PdPt3Cu4 (Im-3m)

This crystal was derived from PdCu (Pm-3m) by replacing 75% of the Pd by Pt in an ordered pattern.

How was it computed?
Structure relaxed by r2SCAN in our DFT code. Also run on that structure: the hybrid HSE06 (our DFT code). Relaxed separately: PBEsol (our DFT code).

Computing times, on virtual CPUs of a shared AMD EPYC server
Method | k-points | One run
r2SCAN (our DFT code) | 9×9×9 | 38 s on 1 CPU
r2SCAN (VASP) | 9×9×9 | not given
PBEsol (our DFT code) | 9×9×9 | 28 s on 1 CPU
r2SCAN+SOC (our DFT code) | 9×9×9 | 74 s on 1 CPU
HSE06 (our DFT code) | 7×7×7 | 39 s on 8 CPUs
HSE12s (our DFT code) | 7×7×7 | 35 s on 8 CPUs
RPA@r2SCAN (VASP) | n/a | not given
One run is the wall time to compute the 8-atom cell from scratch, at fixed geometry with those k-points, plus any analysis of its bands, orbitals and charges, which differs between methods. The RPA's time for a cell covers about twenty starts of its program, on the primitive cell and several k-meshes, which count as one run.

HSE06 tends to make a metal's bands too wide and its moments too large, so a GGA is often nearer to measurement. The density of states is a broadened average over interpolated bands, and can be 20% or more from the value at the Fermi level itself. A review of the runs doubts the density of states, as the average over energy may be far from the value at the Fermi level itself, and can even change the other way.

Where are the atoms?
The crystal is cubic (Im-3m). Its primitive cell in JSON:
{"lattice_angstrom": [[2.9879, 2.9879, 2.9879], [-2.9879, 2.9879, -2.9879], [-2.9879, -2.9879, 2.9879]], "species": ["Cu", "Cu", "Cu", "Cu", "Pt", "Pt", "Pt", "Pd"], "fractional": [[0.5, 0.0, 0.0], [0.5, 0.5, 0.5], [0.0, 0.0, 0.5], [0.0, 0.5, 0.0], [0.0, 0.0, 0.0], [0.0, 0.5, 0.5], [0.5, 0.0, 0.5], [0.5, 0.5, 0.0]]}

What does the calculation predict?
Property | Method and value
Formation energy (eV/atom) | r2SCAN gives −0.134, PBEsol gives −0.099
Volume per atom (Å³) | r2SCAN gives 13.34, PBEsol gives 13.12
Bulk modulus (GPa) | PBEsol gives 217
Density of states within 0.4 eV of E_F (states/eV per atom) | r2SCAN gives 1.13, HSE06 gives 0.68, PBEsol gives 1.17

It has no band gap in r2SCAN, and the states at the Fermi level are mainly Pt d and Cu d. It has none in HSE06 or HSE12s either.

What is known of its stability?
At 0 K, the machine-learned potential PET-OMAD-S finds almost no stiffness against one strain. Its r2SCAN energy of mixing from PdCu and PtCu in the Pm-3m structure is −10 meV/atom. The RPA's numerical error is about 5 meV per atom in a crystal with a clear gap and 15 in one without, or at times three times that, so it doesn't resolve smaller differences. In RPA@r2SCAN (VASP), at the r2SCAN geometry, this crystal's formation energy from the elements is −0.148 eV/atom, and its energy of mixing from PdCu and PtCu in the Pm-3m structure is −28.7 meV/atom.